Relaxed structures: TlPO3

One point defect at a time was put into TlPO3: O vacancy (site 3 of 3); O interstitial. The perfect cell has 40 atoms. Its lattice was held, and the atoms relaxed.

TlPO3 (P21/c), relaxed in r2SCAN+rVV10:
{"group": "P2_1/c", "cell": {"a": 6.169, "b": 4.232, "c": 12.868, "beta": 110.13}, "sites": [["O", "4e", 0.143, 0.1464, 0.1864], ["O", "4e", 0.3618, 0.6605, 0.5789], ["O", "4e", 0.4326, 0.7452, 0.2835], ["P", "4e", 0.3578, 0.5057, 0.682], ["Tl", "4e", 0.1827, 0.1571, 0.4126]]}

A neutral O vacancy (site 3 of 3) in TlPO3 (P21/c), 40-atom cell, relaxed in HSE06:
39
Lattice="-6.4859 4.3353 0.0739 -6.4859 -4.3353 0.0739 1.4551 0 12.3308" pbc="T T T"
Tl -8.23 -2.892 1.123
O -10.926 0.574 1.097
O -4.507 0.723 1.154
Tl -8.161 1.364 1.278
P -11.507 -0.008 2.334
O -6.381 3.725 2.258
O -6.428 -0.443 2.423
P -5.042 0.103 2.392
O -3.984 -1.038 2.799
O -10.418 -1.067 2.866
O -5.046 -3.234 3.433
O -4.965 1.128 3.63
P -3.932 -2.187 3.918
O -9.055 1.556 3.879
P -3.901 2.262 4.045
O -2.527 1.692 4.067
Tl -0.803 -0.771 5.013
O -4.409 -1.667 5.229
Tl -7.246 -0.789 5.194
O -4.462 2.92 5.255
O -6.927 -2.909 7.195
Tl -10.629 0.757 7.308
O -7.091 1.651 7.264
Tl -4.174 0.647 7.441
P -7.59 2.204 8.549
P -7.379 -2.52 8.571
O -2.473 -1.544 8.556
O -2.347 2.068 8.75
O -6.556 -1.153 8.893
O -6.506 3.273 9.058
O -7.559 1.049 9.682
P -0.054 0.295 9.891
P -6.518 -0.104 10.112
O -5.136 0.46 10.109
O -5.098 -3.697 10.168
O -0.947 0.078 11.07
Tl -3.398 2.874 11.22
Tl -3.343 -1.363 11.254
O -7.074 -0.727 11.341

A neutral O vacancy (site 3 of 3) in TlPO3 (P21/c), 40-atom cell, relaxed in PBEsol:
39
Lattice="-6.2919 4.2869 0.0114 -6.2919 -4.2869 0.0114 1.5281 0 12.0608" pbc="T T T"
O -10.607 0.621 0.924
Tl -7.944 -2.826 1.048
O -4.403 0.765 1.031
Tl -7.901 1.381 1.114
O -6.245 3.651 2.147
P -11.178 -0.001 2.16
O -6.297 -0.491 2.305
P -4.917 0.103 2.27
O -10.053 -1.054 2.671
O -3.809 -1.02 2.651
O -4.935 -3.192 3.355
O -4.869 1.117 3.538
O -8.711 1.497 3.696
P -3.776 -2.156 3.806
P -3.756 2.232 3.935
O -2.389 1.617 3.952
Tl -0.781 -0.73 4.911
Tl -7.008 -0.747 5.038
O -4.23 -1.589 5.119
O -4.3 2.924 5.15
O -6.623 -2.916 6.895
O -6.802 1.572 6.983
Tl -10.177 0.726 7.051
Tl -3.973 0.63 7.175
P -7.062 -2.498 8.281
O -2.335 -1.457 8.338
P -7.275 2.176 8.27
O -2.227 2.086 8.529
O -6.197 -1.131 8.574
O -6.129 3.21 8.756
O -7.293 1.029 9.432
P 0.089 0.285 9.675
P -6.204 -0.109 9.835
O -4.832 0.507 9.849
O -4.755 -3.629 9.884
O -0.803 0.031 10.862
Tl -3.154 -1.366 11
Tl -3.219 2.794 10.957
O -6.75 -0.791 11.052

A neutral O vacancy (site 3 of 3) in TlPO3 (P21/c), 40-atom cell, relaxed in r2SCAN:
39
Lattice="-6.3035 4.2726 0.0067 -6.3035 -4.2726 0.0067 1.5401 0 12.173" pbc="T T T"
O -10.622 0.587 0.938
Tl -7.945 -2.802 1.038
O -4.403 0.756 1.079
Tl -7.895 1.394 1.109
P -11.184 -0.028 2.169
O -6.227 3.604 2.163
O -6.287 -0.484 2.346
P -4.91 0.096 2.31
O -10.064 -1.067 2.691
O -3.819 -1.031 2.689
O -4.932 -3.202 3.354
O -4.845 1.103 3.573
O -8.736 1.465 3.698
P -3.781 -2.178 3.823
O -2.385 1.613 3.983
P -3.745 2.221 3.96
Tl -0.784 -0.715 4.954
O -4.227 -1.631 5.136
Tl -7.019 -0.719 5.085
O -4.282 2.921 5.161
O -6.635 -2.913 6.979
Tl -10.187 0.69 7.119
O -6.796 1.61 7.082
Tl -3.967 0.612 7.225
P -7.079 -2.475 8.348
O -2.322 -1.435 8.431
P -7.278 2.194 8.364
O -6.223 -1.111 8.635
O -2.225 2.1 8.583
O -6.151 3.223 8.876
O -7.295 1.037 9.506
P 0.065 0.317 9.775
P -6.215 -0.101 9.896
O -4.849 0.506 9.906
O -4.804 -3.578 10.002
O -0.842 0.078 10.943
Tl -3.229 2.759 11.041
Tl -3.175 -1.381 11.118
O -6.748 -0.791 11.103

A neutral O vacancy (site 3 of 3) in TlPO3 (P21/c), 40-atom cell, relaxed in r2SCAN+rVV10:
39
Lattice="-6.1688 4.2322 -0.0566 -6.1688 -4.2322 -0.0566 1.6295 0 12.0973" pbc="T T T"
O -10.389 0.597 0.815
Tl -7.716 -2.756 0.945
O -4.292 0.774 1.023
Tl -7.69 1.413 0.971
P -10.931 -0.037 2.045
O -6.098 3.533 2.111
P -4.79 0.093 2.246
O -6.16 -0.501 2.277
O -9.793 -1.062 2.552
O -3.686 -1.026 2.61
O -4.821 -3.178 3.3
O -4.73 1.088 3.52
O -8.483 1.417 3.555
P -3.652 -2.167 3.754
O -2.26 1.564 3.902
P -3.611 2.192 3.89
Tl -0.753 -0.699 4.93
Tl -6.839 -0.691 5.005
O -4.078 -1.603 5.066
O -4.126 2.909 5.09
O -6.421 -2.903 6.841
Tl -9.843 0.646 6.974
O -6.577 1.573 6.96
Tl -3.797 0.601 7.089
P -6.853 -2.443 8.206
P -7.044 2.182 8.236
O -2.207 -1.377 8.365
O -5.981 -1.087 8.478
O -2.128 2.119 8.504
O -5.894 3.19 8.735
O -7.083 1.032 9.386
P 0.167 0.323 9.701
P -5.988 -0.1 9.757
O -4.633 0.527 9.78
O -4.572 -3.512 9.857
O -6.515 -0.821 10.949
O -0.73 0.064 10.871
Tl -3.096 2.717 10.947
Tl -3.034 -1.378 11.048
